Relaxed structures: Li2Te

In Li2Te, every Li atom was replaced by Na or K. Each began in the structure of Li2Te, and the atoms and the lattice relaxed within its symmetry.

Li2Te (P4/nmm), relaxed in WC (GPAW):
{"group": "P4/nmm", "origin": 2, "cell": {"a": 4.252, "c": 6.996}, "sites": [["Li", "2a", 0.25, 0.75, 0], ["Li", "2c", 0.25, 0.25, 0.6483], ["Te", "2c", 0.25, 0.25, 0.2506]]}

Na2Te (P4/nmm), relaxed in WC (GPAW):
{"group": "P4/nmm", "origin": 2, "cell": {"a": 4.703, "c": 8.013}, "sites": [["Na", "2a", 0.25, 0.75, 0], ["Na", "2c", 0.25, 0.25, 0.6362], ["Te", "2c", 0.25, 0.25, 0.2499]]}

K2Te (P4/nmm), relaxed in PBEsol (Quantum ESPRESSO):
{"group": "P4/nmm", "origin": 2, "cell": {"a": 5.18, "c": 8.938}, "sites": [["K", "2a", 0.25, 0.75, 0], ["K", "2c", 0.25, 0.25, 0.6316], ["Te", "2c", 0.25, 0.25, 0.2488]]}

K2Te (P4/nmm), relaxed in WC (GPAW):
{"group": "P4/nmm", "origin": 2, "cell": {"a": 5.216, "c": 8.958}, "sites": [["K", "2a", 0.25, 0.75, 0], ["K", "2c", 0.25, 0.25, 0.6308], ["Te", "2c", 0.25, 0.25, 0.2478]]}
